Relaxed structures: CdZn7O8

In CdZn7O8, one Zn atom in 14 (site 1 of 4) was replaced by Al, Ni or In. All runs used one cell of 32 atoms, in which the atoms and the lattice relaxed.

CdZn7O8 (Amm2), relaxed in r2SCAN:
{"group": "Amm2", "cell": {"a": 6.597, "b": 7.791, "c": 7.989}, "sites": [["Cd", "2b", 0.5, 0, 0.3148], ["O", "4c", 0.2291, 0, 0.1708], ["O", "4c", 0.2473, 0, 0.8154], ["O", "4d", 0, 0.1796, 0.4975], ["O", "4e", 0.5, 0.1941, 0.5211], ["Zn", "2a", 0, 0, 0.319], ["Zn", "2a", 0, 0, 0.6801], ["Zn", "2b", 0.5, 0, 0.6884], ["Zn", "8f", 0.2448, 0.1816, 0.997]]}

CdZn7O8 (Amm2), relaxed in PBEsol:
{"group": "Amm2", "cell": {"a": 6.573, "b": 7.796, "c": 7.99}, "sites": [["Cd", "2b", 0.5, 0, 0.3151], ["O", "4c", 0.2296, 0, 0.1703], ["O", "4c", 0.2473, 0, 0.8161], ["O", "4d", 0, 0.1789, 0.4976], ["O", "4e", 0.5, 0.193, 0.5206], ["Zn", "2a", 0, 0, 0.3189], ["Zn", "2a", 0, 0, 0.6803], ["Zn", "2b", 0.5, 0, 0.6884], ["Zn", "8f", 0.245, 0.1818, 0.997]]}

CdZn7O8 (Amm2), relaxed in r2SCAN+rVV10:
{"group": "Amm2", "cell": {"a": 6.602, "b": 7.743, "c": 7.948}, "sites": [["Cd", "2b", 0.5, 0, 0.314], ["O", "4c", 0.229, 0, 0.1712], ["O", "4c", 0.2473, 0, 0.8149], ["O", "4d", 0, 0.1801, 0.4977], ["O", "4e", 0.5, 0.1947, 0.5214], ["Zn", "2a", 0, 0, 0.3187], ["Zn", "2a", 0, 0, 0.6807], ["Zn", "2b", 0.5, 0, 0.6889], ["Zn", "8f", 0.2449, 0.1822, 0.9968]]}

Al substituting for Zn (site 1 of 4) in CdZn7O8 (Amm2), 1 in 14, relaxed in r2SCAN:
32
Lattice="0.0017 7.7594 -0.0507 -0.0041 0.0521 -8.0275 -6.5713 3.8522 3.985" pbc="T T T"
O -1.501 7.96 -6.793
Zn -0.006 3.923 -6.597
Zn -0.008 0.05 -5.465
O -1.629 3.9 -5.522
Cd -3.272 7.747 -5.534
Zn -1.622 2.504 -4.058
Zn -4.973 5.303 -4.078
Zn -1.606 5.309 -4.064
Zn -4.956 10.236 -4.13
O -0.007 1.426 -4.031
O -3.299 6.279 -3.859
O -3.282 9.276 -3.896
O -5.098 3.895 -2.692
O -1.512 3.912 -2.665
Zn -3.296 7.803 -2.548
Cd -3.313 3.894 -1.529
Zn -0.007 3.874 -1.487
O -4.954 7.757 -1.528
O -1.621 7.925 -1.445
O -0.152 2.385 -0.06
Zn -1.603 6.327 -0.057
Zn -4.963 6.356 -0.065
Zn -4.945 9.173 -0.074
O -6.563 10.263 -0.103
Al -1.606 1.355 -0.026
O -0.005 5.241 -0.038
O -3.126 2.277 0.105
O -3.276 5.378 0.154
O -5.055 7.775 1.329
Zn -6.566 3.901 1.407
Zn -3.272 3.864 1.476
O -4.941 3.835 2.488

Al substituting for Zn (site 1 of 4) in CdZn7O8 (Amm2), 1 in 14, relaxed in PBEsol:
32
Lattice="0.0015 7.7614 -0.0437 -0.0043 0.0448 -8.0257 -6.553 3.8571 3.9875" pbc="T T T"
O -1.498 7.947 -6.78
Zn -0.007 3.917 -6.592
Zn -0.004 0.047 -5.461
O -1.626 3.897 -5.513
Cd -3.266 7.757 -5.526
Zn -1.617 2.5 -4.055
Zn -4.955 5.304 -4.073
Zn -1.604 5.309 -4.06
Zn -4.943 10.236 -4.117
O -0.007 1.419 -4.028
O -3.289 6.288 -3.862
O -3.273 9.271 -3.891
O -5.078 3.893 -2.688
O -1.511 3.91 -2.664
Zn -3.288 7.802 -2.542
Cd -3.302 3.892 -1.522
Zn -0.007 3.876 -1.483
O -4.941 7.757 -1.518
O -1.618 7.917 -1.439
O -0.143 2.393 -0.055
Zn -1.601 6.327 -0.05
Zn -4.948 6.355 -0.06
Zn -4.934 9.174 -0.068
O -6.545 10.269 -0.09
Al -1.603 1.357 -0.026
O -0.005 5.24 -0.034
O -3.127 2.286 0.108
O -3.268 5.37 0.151
O -5.039 7.773 1.332
Zn -6.545 3.902 1.413
Zn -3.264 3.867 1.48
O -4.926 3.841 2.498

Al substituting for Zn (site 1 of 4) in CdZn7O8 (Amm2), 1 in 14, relaxed in r2SCAN+rVV10:
32
Lattice="0.0026 7.7155 -0.0588 -0.0043 0.0604 -7.989 -6.571 3.8254 3.9616" pbc="T T T"
O -1.501 7.927 -6.764
Zn -0.004 3.91 -6.566
O -1.629 3.878 -5.504
Cd -3.27 7.689 -5.519
Zn -0.01 0.053 -5.44
Zn -4.977 5.28 -4.065
Zn -1.603 5.281 -4.05
Zn -4.952 10.175 -4.127
O -0.006 1.425 -4.009
Zn -1.624 2.486 -4.045
O -3.281 9.224 -3.889
O -3.298 6.235 -3.839
O -5.101 3.874 -2.683
O -1.511 3.89 -2.653
Zn -3.294 7.76 -2.54
Cd -3.316 3.884 -1.533
Zn -0.005 3.852 -1.485
O -4.953 7.716 -1.531
O -1.62 7.879 -1.45
O -0.149 2.373 -0.062
Zn -4.965 6.32 -0.073
Zn -1.601 6.29 -0.068
Zn -4.939 9.131 -0.083
O -6.563 10.2 -0.115
Al -1.607 1.354 -0.027
O -0.005 5.216 -0.04
O -3.127 2.27 0.097
O -3.276 5.357 0.156
O -5.052 7.738 1.318
Zn -6.567 3.876 1.4
Zn -3.273 3.842 1.467
O -4.941 3.808 2.468

Ni substituting for Zn (site 1 of 4) in CdZn7O8 (Amm2), 1 in 14, spin-polarized, relaxed in r2SCAN:
32
Lattice="-0.0019 7.738 -0.0049 0.0061 0.005 -7.9466 -6.657 3.868 3.9757" pbc="T T T"
O -1.517 7.798 -6.611
O -1.642 3.86 -5.457
Cd -3.316 7.755 -5.472
Zn 0.002 0.018 -5.426
Zn -1.626 2.455 -3.997
Zn -4.985 5.271 -3.993
Zn -1.632 5.274 -4.001
O -6.604 6.32 -3.995
O -0.024 6.357 -4.001
Zn -5.033 10.187 -4
O -3.307 6.246 -3.811
O -3.328 9.254 -3.809
O -5.122 3.861 -2.601
O -1.524 3.866 -2.603
Zn -0.004 0.015 -2.527
Zn -6.649 7.724 -2.539
Zn -3.322 7.752 -2.465
Cd -3.323 3.841 -1.472
O -5.008 7.731 -1.478
O -1.645 7.784 -1.457
Ni -1.634 1.463 -0.026
O -6.65 5.272 -0.015
O -0.015 5.26 -0.018
Zn -5.012 6.318 -0.026
Zn -1.629 6.353 -0.028
Zn -5.072 9.14 -0.025
O -3.377 2.328 0.178
O -3.314 5.374 0.167
O -5.136 7.728 1.366
Zn -3.335 3.856 1.501
O -5.009 3.857 2.5
Zn -6.652 7.72 2.535

Ni substituting for Zn (site 1 of 4) in CdZn7O8 (Amm2), 1 in 14, spin-polarized, relaxed in PBEsol:
32
Lattice="-0.0031 7.728 -0.01 0.011 0.0102 -7.9483 -6.6369 3.8615 3.9781" pbc="T T T"
O -1.511 7.812 -6.635
Zn 0.007 3.847 -6.518
O -1.633 3.863 -5.454
Cd -3.298 7.754 -5.475
Zn 0.006 0.028 -5.432
Zn -1.619 2.458 -4.001
Zn -4.96 5.268 -3.992
Zn -1.629 5.278 -4.003
O -0.024 6.364 -4.008
Zn -5.016 10.172 -4.007
O -3.295 6.258 -3.816
O -3.314 9.241 -3.814
O -5.098 3.857 -2.603
O -1.52 3.87 -2.61
Zn 0 0.026 -2.526
Zn -3.31 7.753 -2.464
Cd -3.307 3.815 -1.471
O -4.992 7.721 -1.476
O -1.635 7.794 -1.445
Ni -1.636 1.473 -0.026
O -0.018 5.241 -0.021
O -6.628 5.266 -0.015
Zn -4.987 6.305 -0.03
Zn -1.624 6.343 -0.035
Zn -5.065 9.127 -0.025
O -3.362 2.314 0.182
O -3.298 5.351 0.158
O -5.117 7.713 1.364
Zn -3.324 3.848 1.502
O -4.991 3.849 2.506
Zn -6.633 7.698 2.534
O -6.603 6.29 3.95

Ni substituting for Zn (site 1 of 4) in CdZn7O8 (Amm2), 1 in 14, spin-polarized, relaxed in r2SCAN+rVV10:
32
Lattice="-0.002 7.6829 -0.0067 0.0062 0.0069 -7.9 -6.6681 3.8397 3.9515" pbc="T T T"
O -1.518 7.751 -6.572
Cd -3.321 7.702 -5.451
Zn 0.002 0.02 -5.397
O -1.646 3.831 -5.432
Zn -1.629 2.431 -3.976
Zn -4.989 5.238 -3.973
Zn -1.636 5.242 -3.981
O -6.612 6.268 -3.971
O -0.026 6.309 -3.978
Zn -5.043 10.108 -3.981
O -3.311 6.199 -3.79
O -3.334 9.196 -3.786
O -5.13 3.834 -2.581
O -1.525 3.839 -2.584
Zn -0.004 0.017 -2.506
Zn -6.66 7.668 -2.52
Zn -3.327 7.699 -2.447
Cd -3.328 3.81 -1.471
O -5.016 7.675 -1.477
O -1.648 7.733 -1.454
Ni -1.637 1.466 -0.028
O -6.66 5.241 -0.014
O -0.018 5.227 -0.016
Zn -5.018 6.266 -0.029
Zn -1.632 6.306 -0.032
Zn -5.084 9.08 -0.029
O -3.385 2.302 0.179
O -3.317 5.341 0.168
O -5.146 7.672 1.361
Zn -3.341 3.826 1.496
O -5.017 3.827 2.479
Zn -6.664 7.663 2.517

In substituting for Zn (site 1 of 4) in CdZn7O8 (Amm2), 1 in 14, relaxed in r2SCAN:
32
Lattice="0.0036 7.8859 0.0352 0.0027 -0.0359 -8.0116 -6.6535 3.9579 4.0256" pbc="T T T"
O -1.528 7.83 -6.596
O -1.638 3.883 -5.475
Cd -3.346 7.799 -5.425
Zn -1.635 2.456 -4.003
Zn -4.978 5.324 -4.021
Zn -1.612 5.298 -4.004
O -0.024 6.43 -4.003
O -6.545 6.51 -3.99
Zn -4.989 10.365 -3.965
O -3.296 6.281 -3.775
O -3.318 9.358 -3.807
O -5.153 3.914 -2.631
O -1.523 3.871 -2.596
Zn -3.346 7.829 -2.487
Zn -6.626 7.919 -2.497
Cd -3.354 4.104 -1.495
O -1.636 7.818 -1.474
O -4.99 7.885 -1.431
Zn -6.637 11.812 -1.379
In -1.64 1.488 -0.072
O -6.648 5.34 0.004
Zn -1.623 6.399 0.035
Zn -5.055 6.469 0.03
Zn -5.051 9.319 -0.006
O -3.419 2.512 0.155
O -3.342 5.516 0.232
O -5.118 7.914 1.393
Zn -6.617 11.788 1.466
Zn -3.341 3.999 1.553
O -5.016 3.944 2.554
Zn -6.629 7.982 2.573
O -6.638 9.33 4.038

In substituting for Zn (site 1 of 4) in CdZn7O8 (Amm2), 1 in 14, relaxed in PBEsol:
32
Lattice="0.0035 7.8901 0.0294 0.0029 -0.03 -8.0115 -6.6301 3.9572 4.0228" pbc="T T T"
O -1.525 7.825 -6.6
O -1.632 3.893 -5.471
Cd -3.336 7.822 -5.43
Zn -1.628 2.465 -4.006
Zn -4.956 5.336 -4.023
Zn -1.61 5.313 -4.008
O -0.021 6.443 -4.006
O -6.521 6.523 -3.994
Zn -4.973 10.376 -3.974
O -3.285 6.306 -3.793
O -3.307 9.368 -3.813
O -5.131 3.923 -2.636
O -1.52 3.885 -2.605
Zn -3.335 7.841 -2.494
Zn -6.605 7.928 -2.502
Cd -3.34 4.083 -1.495
O -1.631 7.817 -1.477
Zn -6.615 3.928 -1.416
O -4.973 7.888 -1.432
In -1.633 1.482 -0.064
O -6.626 5.34 0.001
Zn -1.621 6.396 0.024
Zn -5.032 6.466 0.02
Zn -5.036 9.32 -0.009
O -3.41 2.514 0.157
O -3.331 5.502 0.215
O -5.098 7.91 1.384
Zn -6.593 11.799 1.461
Zn -3.328 4.002 1.551
O -4.997 3.947 2.558
Zn -6.607 7.979 2.566
O -6.613 9.327 4.03

In substituting for Zn (site 1 of 4) in CdZn7O8 (Amm2), 1 in 14, relaxed in r2SCAN+rVV10:
32
Lattice="0.003 7.8356 0.0537 0.0035 -0.0547 -7.9609 -6.6598 3.9427 4.0101" pbc="T T T"
O -1.528 7.787 -6.538
O -1.64 3.835 -5.434
Cd -3.345 7.707 -5.38
Zn -1.641 2.411 -3.968
Zn -1.609 5.239 -3.967
Zn -4.991 5.274 -3.991
O -0.031 6.371 -3.963
O -6.545 6.46 -3.946
Zn -4.985 10.274 -3.91
O -3.321 9.272 -3.772
O -3.298 6.203 -3.717
O -1.527 3.814 -2.555
O -5.155 3.868 -2.599
Zn -6.632 7.857 -2.455
Zn -3.35 7.76 -2.449
Cd -3.359 4.135 -1.484
O -1.638 7.768 -1.454
Zn -6.648 3.903 -1.401
O -4.993 7.836 -1.407
In -1.649 1.504 -0.092
O -6.651 5.307 0.018
Zn -5.049 9.277 0.003
O -3.426 2.517 0.145
Zn -5.066 6.432 0.056
Zn -1.619 6.369 0.059
O -3.345 5.509 0.265
O -5.122 7.88 1.408
Zn -6.624 11.704 1.489
Zn -3.344 3.975 1.558
O -5.022 3.917 2.543
Zn -6.632 7.952 2.575
O -6.648 9.289 4.039
